Relaxed structures: B2Al4P5As

Biaxial strain was applied to B2Al4P5As in the (0001) plane. Positive strain is tensile. Indices refer to the conventional cell of the ordered crystal (P3m1). The atoms and the rest of the lattice relaxed, so that the only stress is the imposed one.

B2Al4P5As (P3m1), relaxed in HSE06 (our DFT code):
{"group": "P3m1", "cell": {"a": 3.669, "c": 18.408}, "sites": [["Al", "1a", 0, 0, 0.5067], ["Al", "1b", "1/3", "2/3", 0.1533], ["Al", "1c", "2/3", "1/3", 0.3301], ["Al", "1c", "2/3", "1/3", 0.8353], ["As", "1b", "1/3", "2/3", 0.5616], ["B", "1a", 0, 0, 0.9916], ["B", "1b", "1/3", "2/3", 0.6741], ["P", "1a", 0, 0, 0.3792], ["P", "1a", 0, 0, 0.8846], ["P", "1b", "1/3", "2/3", 0.0246], ["P", "1c", "2/3", "1/3", 0.2024], ["P", "1c", "2/3", "1/3", 0.7064]]}

B2Al4P5As (P3m1), relaxed in AM05 (VASP):
{"group": "P3m1", "cell": {"a": 3.663, "c": 18.435}, "sites": [["Al", "1a", 0, 0, 0.5065], ["Al", "1b", "1/3", "2/3", 0.1528], ["Al", "1c", "2/3", "1/3", 0.3298], ["Al", "1c", "2/3", "1/3", 0.8351], ["As", "1b", "1/3", "2/3", 0.5622], ["B", "1a", 0, 0, 0.9917], ["B", "1b", "1/3", "2/3", 0.6747], ["P", "1a", 0, 0, 0.3793], ["P", "1a", 0, 0, 0.885], ["P", "1b", "1/3", "2/3", 0.0242], ["P", "1c", "2/3", "1/3", 0.2024], ["P", "1c", "2/3", "1/3", 0.7063]]}

B2Al4P5As (P3m1), relaxed in N12 (VASP):
{"group": "P3m1", "cell": {"a": 3.627, "c": 18.224}, "sites": [["Al", "1a", 0, 0, 0.5059], ["Al", "1b", "1/3", "2/3", 0.1535], ["Al", "1c", "2/3", "1/3", 0.3299], ["Al", "1c", "2/3", "1/3", 0.835], ["As", "1b", "1/3", "2/3", 0.5614], ["B", "1a", 0, 0, 0.992], ["B", "1b", "1/3", "2/3", 0.6746], ["P", "1a", 0, 0, 0.379], ["P", "1a", 0, 0, 0.8846], ["P", "1b", "1/3", "2/3", 0.0249], ["P", "1c", "2/3", "1/3", 0.2027], ["P", "1c", "2/3", "1/3", 0.7065]]}

B2Al4P5As (P3m1), relaxed in r2SCANh (VASP):
{"group": "P3m1", "cell": {"a": 3.669, "c": 18.369}, "sites": [["Al", "1a", 0, 0, 0.5066], ["Al", "1b", "1/3", "2/3", 0.1537], ["Al", "1c", "2/3", "1/3", 0.3303], ["Al", "1c", "2/3", "1/3", 0.8353], ["As", "1b", "1/3", "2/3", 0.561], ["B", "1a", 0, 0, 0.9916], ["B", "1b", "1/3", "2/3", 0.6739], ["P", "1a", 0, 0, 0.3791], ["P", "1a", 0, 0, 0.8843], ["P", "1b", "1/3", "2/3", 0.025], ["P", "1c", "2/3", "1/3", 0.2026], ["P", "1c", "2/3", "1/3", 0.7065]]}

B2Al4P5As (P3m1), -0.75% biaxial strain in the (0001) plane, relaxed in HSE06 (our DFT code):
{"group": "P3m1", "cell": {"a": 3.642, "c": 18.468}, "sites": [["Al", "1a", 0, 0, 0.5065], ["Al", "1b", "1/3", "2/3", 0.1528], ["Al", "1c", "2/3", "1/3", 0.3298], ["Al", "1c", "2/3", "1/3", 0.8349], ["As", "1b", "1/3", "2/3", 0.5621], ["B", "1a", 0, 0, 0.9916], ["B", "1b", "1/3", "2/3", 0.6743], ["P", "1a", 0, 0, 0.3796], ["P", "1a", 0, 0, 0.8849], ["P", "1b", "1/3", "2/3", 0.0245], ["P", "1c", "2/3", "1/3", 0.2026], ["P", "1c", "2/3", "1/3", 0.7064]]}

B2Al4P5As (P3m1), -0.75% biaxial strain in the (0001) plane, relaxed in PBEsol (our DFT code):
{"group": "P3m1", "cell": {"a": 3.632, "c": 18.483}, "sites": [["Al", "1a", 0, 0, 0.5065], ["Al", "1b", "1/3", "2/3", 0.1522], ["Al", "1c", "2/3", "1/3", 0.3295], ["Al", "1c", "2/3", "1/3", 0.8346], ["As", "1b", "1/3", "2/3", 0.5628], ["B", "1a", 0, 0, 0.9917], ["B", "1b", "1/3", "2/3", 0.6747], ["P", "1a", 0, 0, 0.3798], ["P", "1a", 0, 0, 0.8853], ["P", "1b", "1/3", "2/3", 0.0241], ["P", "1c", "2/3", "1/3", 0.2026], ["P", "1c", "2/3", "1/3", 0.7063]]}

B2Al4P5As (P3m1), -0.75% biaxial strain in the (0001) plane, relaxed in r2SCAN (our DFT code):
{"group": "P3m1", "cell": {"a": 3.654, "c": 18.463}, "sites": [["Al", "1a", 0, 0, 0.5065], ["Al", "1b", "1/3", "2/3", 0.1533], ["Al", "1c", "2/3", "1/3", 0.33], ["Al", "1c", "2/3", "1/3", 0.835], ["As", "1b", "1/3", "2/3", 0.5614], ["B", "1a", 0, 0, 0.9915], ["B", "1b", "1/3", "2/3", 0.6738], ["P", "1a", 0, 0, 0.3795], ["P", "1a", 0, 0, 0.8846], ["P", "1b", "1/3", "2/3", 0.025], ["P", "1c", "2/3", "1/3", 0.2028], ["P", "1c", "2/3", "1/3", 0.7065]]}

B2Al4P5As (P3m1), -0.75% biaxial strain in the (0001) plane, relaxed in AM05 (VASP):
{"group": "P3m1", "cell": {"a": 3.635, "c": 18.497}, "sites": [["Al", "1a", 0, 0, 0.5063], ["Al", "1b", "1/3", "2/3", 0.1523], ["Al", "1c", "2/3", "1/3", 0.3295], ["Al", "1c", "2/3", "1/3", 0.8347], ["As", "1b", "1/3", "2/3", 0.5627], ["B", "1a", 0, 0, 0.9917], ["B", "1b", "1/3", "2/3", 0.6748], ["P", "1a", 0, 0, 0.3797], ["P", "1a", 0, 0, 0.8853], ["P", "1b", "1/3", "2/3", 0.0241], ["P", "1c", "2/3", "1/3", 0.2026], ["P", "1c", "2/3", "1/3", 0.7064]]}

B2Al4P5As (P3m1), -0.75% biaxial strain in the (0001) plane, relaxed in r2SCANh (VASP):
{"group": "P3m1", "cell": {"a": 3.641, "c": 18.428}, "sites": [["Al", "1a", 0, 0, 0.5065], ["Al", "1b", "1/3", "2/3", 0.1532], ["Al", "1c", "2/3", "1/3", 0.33], ["Al", "1c", "2/3", "1/3", 0.835], ["As", "1b", "1/3", "2/3", 0.5615], ["B", "1a", 0, 0, 0.9916], ["B", "1b", "1/3", "2/3", 0.674], ["P", "1a", 0, 0, 0.3795], ["P", "1a", 0, 0, 0.8846], ["P", "1b", "1/3", "2/3", 0.0249], ["P", "1c", "2/3", "1/3", 0.2027], ["P", "1c", "2/3", "1/3", 0.7066]]}

B2Al4P5As (P3m1), +0.75% biaxial strain in the (0001) plane, relaxed in HSE06 (our DFT code):
{"group": "P3m1", "cell": {"a": 3.697, "c": 18.349}, "sites": [["Al", "1a", 0, 0, 0.5069], ["Al", "1b", "1/3", "2/3", 0.1538], ["Al", "1c", "2/3", "1/3", 0.3305], ["Al", "1c", "2/3", "1/3", 0.8356], ["As", "1b", "1/3", "2/3", 0.5611], ["B", "1a", 0, 0, 0.9916], ["B", "1b", "1/3", "2/3", 0.674], ["P", "1a", 0, 0, 0.3789], ["P", "1a", 0, 0, 0.8843], ["P", "1b", "1/3", "2/3", 0.0247], ["P", "1c", "2/3", "1/3", 0.2023], ["P", "1c", "2/3", "1/3", 0.7064]]}

B2Al4P5As (P3m1), +0.75% biaxial strain in the (0001) plane, relaxed in PBEsol (our DFT code):
{"group": "P3m1", "cell": {"a": 3.687, "c": 18.357}, "sites": [["Al", "1a", 0, 0, 0.5068], ["Al", "1b", "1/3", "2/3", 0.1533], ["Al", "1c", "2/3", "1/3", 0.3302], ["Al", "1c", "2/3", "1/3", 0.8354], ["As", "1b", "1/3", "2/3", 0.5617], ["B", "1a", 0, 0, 0.9917], ["B", "1b", "1/3", "2/3", 0.6744], ["P", "1a", 0, 0, 0.3791], ["P", "1a", 0, 0, 0.8846], ["P", "1b", "1/3", "2/3", 0.0243], ["P", "1c", "2/3", "1/3", 0.2022], ["P", "1c", "2/3", "1/3", 0.7062]]}

B2Al4P5As (P3m1), +0.75% biaxial strain in the (0001) plane, relaxed in r2SCAN (our DFT code):
{"group": "P3m1", "cell": {"a": 3.709, "c": 18.346}, "sites": [["Al", "1a", 0, 0, 0.5069], ["Al", "1b", "1/3", "2/3", 0.1543], ["Al", "1c", "2/3", "1/3", 0.3307], ["Al", "1c", "2/3", "1/3", 0.8357], ["As", "1b", "1/3", "2/3", 0.5604], ["B", "1a", 0, 0, 0.9916], ["B", "1b", "1/3", "2/3", 0.6735], ["P", "1a", 0, 0, 0.3788], ["P", "1a", 0, 0, 0.884], ["P", "1b", "1/3", "2/3", 0.0252], ["P", "1c", "2/3", "1/3", 0.2024], ["P", "1c", "2/3", "1/3", 0.7065]]}

B2Al4P5As (P3m1), +0.75% biaxial strain in the (0001) plane, relaxed in AM05 (VASP):
{"group": "P3m1", "cell": {"a": 3.69, "c": 18.374}, "sites": [["Al", "1a", 0, 0, 0.5066], ["Al", "1b", "1/3", "2/3", 0.1533], ["Al", "1c", "2/3", "1/3", 0.3301], ["Al", "1c", "2/3", "1/3", 0.8354], ["As", "1b", "1/3", "2/3", 0.5617], ["B", "1a", 0, 0, 0.9918], ["B", "1b", "1/3", "2/3", 0.6745], ["P", "1a", 0, 0, 0.3789], ["P", "1a", 0, 0, 0.8847], ["P", "1b", "1/3", "2/3", 0.0243], ["P", "1c", "2/3", "1/3", 0.2022], ["P", "1c", "2/3", "1/3", 0.7063]]}

B2Al4P5As (P3m1), +0.75% biaxial strain in the (0001) plane, relaxed in r2SCANh (VASP):
{"group": "P3m1", "cell": {"a": 3.696, "c": 18.311}, "sites": [["Al", "1a", 0, 0, 0.5068], ["Al", "1b", "1/3", "2/3", 0.1542], ["Al", "1c", "2/3", "1/3", 0.3306], ["Al", "1c", "2/3", "1/3", 0.8357], ["As", "1b", "1/3", "2/3", 0.5605], ["B", "1a", 0, 0, 0.9916], ["B", "1b", "1/3", "2/3", 0.6737], ["P", "1a", 0, 0, 0.3788], ["P", "1a", 0, 0, 0.884], ["P", "1b", "1/3", "2/3", 0.0252], ["P", "1c", "2/3", "1/3", 0.2024], ["P", "1c", "2/3", "1/3", 0.7065]]}

B2Al4P5As (P3m1), +1.5% biaxial strain in the (0001) plane, relaxed in HSE06 (our DFT code):
{"group": "P3m1", "cell": {"a": 3.724, "c": 18.29}, "sites": [["Al", "1a", 0, 0, 0.507], ["Al", "1b", "1/3", "2/3", 0.1543], ["Al", "1c", "2/3", "1/3", 0.3308], ["Al", "1c", "2/3", "1/3", 0.836], ["As", "1b", "1/3", "2/3", 0.5606], ["B", "1a", 0, 0, 0.9917], ["B", "1b", "1/3", "2/3", 0.6738], ["P", "1a", 0, 0, 0.3785], ["P", "1a", 0, 0, 0.884], ["P", "1b", "1/3", "2/3", 0.0249], ["P", "1c", "2/3", "1/3", 0.2021], ["P", "1c", "2/3", "1/3", 0.7063]]}

B2Al4P5As (P3m1), +1.5% biaxial strain in the (0001) plane, relaxed in PBEsol (our DFT code):
{"group": "P3m1", "cell": {"a": 3.714, "c": 18.294}, "sites": [["Al", "1a", 0, 0, 0.507], ["Al", "1b", "1/3", "2/3", 0.1538], ["Al", "1c", "2/3", "1/3", 0.3305], ["Al", "1c", "2/3", "1/3", 0.8357], ["As", "1b", "1/3", "2/3", 0.5612], ["B", "1a", 0, 0, 0.9918], ["B", "1b", "1/3", "2/3", 0.6742], ["P", "1a", 0, 0, 0.3787], ["P", "1a", 0, 0, 0.8843], ["P", "1b", "1/3", "2/3", 0.0244], ["P", "1c", "2/3", "1/3", 0.202], ["P", "1c", "2/3", "1/3", 0.7062]]}

B2Al4P5As (P3m1), +1.5% biaxial strain in the (0001) plane, relaxed in r2SCAN (our DFT code):
{"group": "P3m1", "cell": {"a": 3.736, "c": 18.288}, "sites": [["Al", "1a", 0, 0, 0.507], ["Al", "1b", "1/3", "2/3", 0.1548], ["Al", "1c", "2/3", "1/3", 0.331], ["Al", "1c", "2/3", "1/3", 0.8361], ["As", "1b", "1/3", "2/3", 0.56], ["B", "1a", 0, 0, 0.9916], ["B", "1b", "1/3", "2/3", 0.6734], ["P", "1a", 0, 0, 0.3784], ["P", "1a", 0, 0, 0.8837], ["P", "1b", "1/3", "2/3", 0.0254], ["P", "1c", "2/3", "1/3", 0.2022], ["P", "1c", "2/3", "1/3", 0.7065]]}

B2Al4P5As (P3m1), +1.5% biaxial strain in the (0001) plane, relaxed in AM05 (VASP):
{"group": "P3m1", "cell": {"a": 3.718, "c": 18.313}, "sites": [["Al", "1a", 0, 0, 0.5068], ["Al", "1b", "1/3", "2/3", 0.1539], ["Al", "1c", "2/3", "1/3", 0.3305], ["Al", "1c", "2/3", "1/3", 0.8358], ["As", "1b", "1/3", "2/3", 0.5612], ["B", "1a", 0, 0, 0.9918], ["B", "1b", "1/3", "2/3", 0.6744], ["P", "1a", 0, 0, 0.3786], ["P", "1a", 0, 0, 0.8844], ["P", "1b", "1/3", "2/3", 0.0245], ["P", "1c", "2/3", "1/3", 0.202], ["P", "1c", "2/3", "1/3", 0.7063]]}

B2Al4P5As (P3m1), +1.5% biaxial strain in the (0001) plane, relaxed in N12 (VASP):
{"group": "P3m1", "cell": {"a": 3.681, "c": 18.102}, "sites": [["Al", "1a", 0, 0, 0.5063], ["Al", "1b", "1/3", "2/3", 0.1545], ["Al", "1c", "2/3", "1/3", 0.3306], ["Al", "1c", "2/3", "1/3", 0.8357], ["As", "1b", "1/3", "2/3", 0.5605], ["B", "1a", 0, 0, 0.992], ["B", "1b", "1/3", "2/3", 0.6744], ["P", "1a", 0, 0, 0.3783], ["P", "1a", 0, 0, 0.884], ["P", "1b", "1/3", "2/3", 0.0251], ["P", "1c", "2/3", "1/3", 0.2022], ["P", "1c", "2/3", "1/3", 0.7065]]}

B2Al4P5As (P3m1), +1.5% biaxial strain in the (0001) plane, relaxed in r2SCANh (VASP):
{"group": "P3m1", "cell": {"a": 3.724, "c": 18.253}, "sites": [["Al", "1a", 0, 0, 0.507], ["Al", "1b", "1/3", "2/3", 0.1548], ["Al", "1c", "2/3", "1/3", 0.3309], ["Al", "1c", "2/3", "1/3", 0.836], ["As", "1b", "1/3", "2/3", 0.56], ["B", "1a", 0, 0, 0.9916], ["B", "1b", "1/3", "2/3", 0.6735], ["P", "1a", 0, 0, 0.3784], ["P", "1a", 0, 0, 0.8838], ["P", "1b", "1/3", "2/3", 0.0253], ["P", "1c", "2/3", "1/3", 0.2022], ["P", "1c", "2/3", "1/3", 0.7065]]}

B2Al4P5As (P3m1), +1.5% biaxial strain in the (0001) plane, other dimensions held, relaxed in HSE06 (our DFT code):
{"group": "P3m1", "cell": {"a": 3.724, "c": 18.408}, "sites": [["Al", "1a", 0, 0, 0.507], ["Al", "1b", "1/3", "2/3", 0.1542], ["Al", "1c", "2/3", "1/3", 0.3307], ["Al", "1c", "2/3", "1/3", 0.8359], ["As", "1b", "1/3", "2/3", 0.5608], ["B", "1a", 0, 0, 0.9914], ["B", "1b", "1/3", "2/3", 0.6737], ["P", "1a", 0, 0, 0.3787], ["P", "1a", 0, 0, 0.8841], ["P", "1b", "1/3", "2/3", 0.0248], ["P", "1c", "2/3", "1/3", 0.2022], ["P", "1c", "2/3", "1/3", 0.7064]]}

B2Al4P5As (P3m1), +1.5% biaxial strain in the (0001) plane, other dimensions held, relaxed in PBEsol (our DFT code):
{"group": "P3m1", "cell": {"a": 3.714, "c": 18.42}, "sites": [["Al", "1a", 0, 0, 0.507], ["Al", "1b", "1/3", "2/3", 0.1536], ["Al", "1c", "2/3", "1/3", 0.3304], ["Al", "1c", "2/3", "1/3", 0.8356], ["As", "1b", "1/3", "2/3", 0.5614], ["B", "1a", 0, 0, 0.9915], ["B", "1b", "1/3", "2/3", 0.6741], ["P", "1a", 0, 0, 0.3789], ["P", "1a", 0, 0, 0.8845], ["P", "1b", "1/3", "2/3", 0.0244], ["P", "1c", "2/3", "1/3", 0.2022], ["P", "1c", "2/3", "1/3", 0.7063]]}

B2Al4P5As (P3m1), +1.5% biaxial strain in the (0001) plane, other dimensions held, relaxed in r2SCAN (our DFT code):
{"group": "P3m1", "cell": {"a": 3.736, "c": 18.405}, "sites": [["Al", "1a", 0, 0, 0.507], ["Al", "1b", "1/3", "2/3", 0.1547], ["Al", "1c", "2/3", "1/3", 0.3309], ["Al", "1c", "2/3", "1/3", 0.836], ["As", "1b", "1/3", "2/3", 0.5601], ["B", "1a", 0, 0, 0.9914], ["B", "1b", "1/3", "2/3", 0.6732], ["P", "1a", 0, 0, 0.3786], ["P", "1a", 0, 0, 0.8839], ["P", "1b", "1/3", "2/3", 0.0254], ["P", "1c", "2/3", "1/3", 0.2023], ["P", "1c", "2/3", "1/3", 0.7065]]}

B2Al4P5As (P3m1), +1.5% biaxial strain in the (0001) plane, other dimensions held, relaxed in AM05 (VASP):
{"group": "P3m1", "cell": {"a": 3.718, "c": 18.435}, "sites": [["Al", "1a", 0, 0, 0.5068], ["Al", "1b", "1/3", "2/3", 0.1537], ["Al", "1c", "2/3", "1/3", 0.3304], ["Al", "1c", "2/3", "1/3", 0.8357], ["As", "1b", "1/3", "2/3", 0.5613], ["B", "1a", 0, 0, 0.9916], ["B", "1b", "1/3", "2/3", 0.6742], ["P", "1a", 0, 0, 0.3788], ["P", "1a", 0, 0, 0.8845], ["P", "1b", "1/3", "2/3", 0.0245], ["P", "1c", "2/3", "1/3", 0.2021], ["P", "1c", "2/3", "1/3", 0.7063]]}

B2Al4P5As (P3m1), +1.5% biaxial strain in the (0001) plane, other dimensions held, relaxed in r2SCANh (VASP):
{"group": "P3m1", "cell": {"a": 3.724, "c": 18.369}, "sites": [["Al", "1a", 0, 0, 0.5069], ["Al", "1b", "1/3", "2/3", 0.1546], ["Al", "1c", "2/3", "1/3", 0.3309], ["Al", "1c", "2/3", "1/3", 0.8359], ["As", "1b", "1/3", "2/3", 0.5602], ["B", "1a", 0, 0, 0.9914], ["B", "1b", "1/3", "2/3", 0.6734], ["P", "1a", 0, 0, 0.3786], ["P", "1a", 0, 0, 0.8839], ["P", "1b", "1/3", "2/3", 0.0253], ["P", "1c", "2/3", "1/3", 0.2023], ["P", "1c", "2/3", "1/3", 0.7065]]}
